Crystal record: Zr3Se2S (R32)

This crystal was modelled from ZrTe (P-6m2) by replacing Te by S, then replacing 66.7% of the S by Se in an ordered pattern.

Method
Our DFT code relaxed the cell in r2SCAN, with our DFT code's soft PAW datasets, plane waves to 500 eV, Gaussian smearing of 0.1 eV. A copy was also relaxed with the hybrid HSE06 (our DFT code), PBEsol (our DFT code) and the machine-learned potential PET-OMAD-S.

Computing times, on virtual CPUs of a shared AMD EPYC server
Method | k-points | One run
r2SCAN (our DFT code) | 8×8×8 | 71 s on 1 CPU
r2SCAN (VASP) | 8×8×8 | not given
PBEsol (our DFT code) | 8×8×8 | 43 s on 1 CPU
OFR2 (VASP) | 8×8×8 | not given
HSE06 (our DFT code) | 8×8×8 | 69 s on 8 CPUs
PET-OMAD-S | n/a | under 1 s on 1 CPU
One run is the wall time to compute the 6-atom cell from scratch, at fixed geometry with those k-points, plus any analysis of its bands, orbitals and charges, which differs between methods.

The formation energy's elemental references include the S8 molecule.

Properties
Property | r2SCAN | HSE06 | PBEsol | PET-OMAD-S
Formation energy (eV/atom) | −1.650 | −1.653 | −1.572 | −1.567
Volume per atom (Å³) | 19.39 | 19.02 | 18.71 | 18.72
Bulk modulus (GPa) | n/a | 137 | 138 | 127
Shear modulus (GPa) | n/a | 87 | 84 | 83
Debye temperature from elasticity (K) | n/a | 445 | 436 | 432

It has no band gap in r2SCAN. It has none in HSE06 either. The tight-binding model GFN1-xTB disagrees on the shear modulus, giving 31 GPa.

Stability
At 0 K, r2SCAN finds no imaginary vibration at the zone centre. Its r2SCAN energy of mixing from ZrS and ZrSe in the P-6m2 structure is +19 meV/atom.

Structure
The crystal is trigonal (R32). Its primitive cell in POSCAR format:
Zr3Se2S
1.0
3.5395 3.5743 0
-1.7698 3.5743 -3.0653
-1.7698 3.5743 3.0653
Zr Se S
3 2 1
Direct
0.0069 0 0.9931
0.3264 0.3402 0.3333
0.6667 0.6598 0.6736
0.5022 0.8355 0.1688
0.8312 0.1645 0.4978
0.1667 0.5 0.8333

Zr has 2 S at 2.70 and 4 Se at 2.71 to 2.73 Å.